In2Ga2N3Sb (P3m1)

The starting structure is that of InN (P6_3mc), with 1/2 of the In replaced by Ga and 1/4 of the N replaced by Sb in one ordered arrangement.

Method
The geometry is from rev-vdW-DF2 (VASP, 520 eV cutoff) under symmetry constraints.

Computing times, on virtual CPUs of a shared server
Method | k-points | One run
rev-vdW-DF2 (VASP) | 13×13×3 | 3 min on 2 CPUs
r2SCAN+rVV10 (VASP) | 13×13×3 | 3.8 min on 16 CPUs
One run is the wall time to compute the 8-atom cell from scratch, at fixed geometry with those k-points, plus any analysis of its bands, orbitals and charges, which differs between methods.

A machine-learned potential finds that this structure, once disturbed, distorts and gains at least 9 meV per atom. The density of states is a broadened average over interpolated bands, and can be 20% or more from the value at the Fermi level itself.

Properties
Formation energy (eV/atom): rev-vdW-DF2 gives −0.132
Volume per atom (Å³): rev-vdW-DF2 gives 17.27
Density of states at E_F (states/eV per atom): rev-vdW-DF2 gives 0.16

It has no band gap in rev-vdW-DF2.

Structure
The crystal is trigonal (P3m1). Its primitive cell in fractional coordinates:
a, b, c = 3.294, 3.294, 14.704 Å; α, β, γ = 90°, 90°, 120°
N 0.6667 0.3333 0.38
N 0.3333 0.6667 0.2051
N 0.6667 0.3333 0.9956
Ga 0.6667 0.3333 0.2461
Ga 0.3333 0.6667 0.4232
In 0.3333 0.6667 0.0554
In 0.6667 0.3333 0.8458
Sb 0.3333 0.6667 0.6088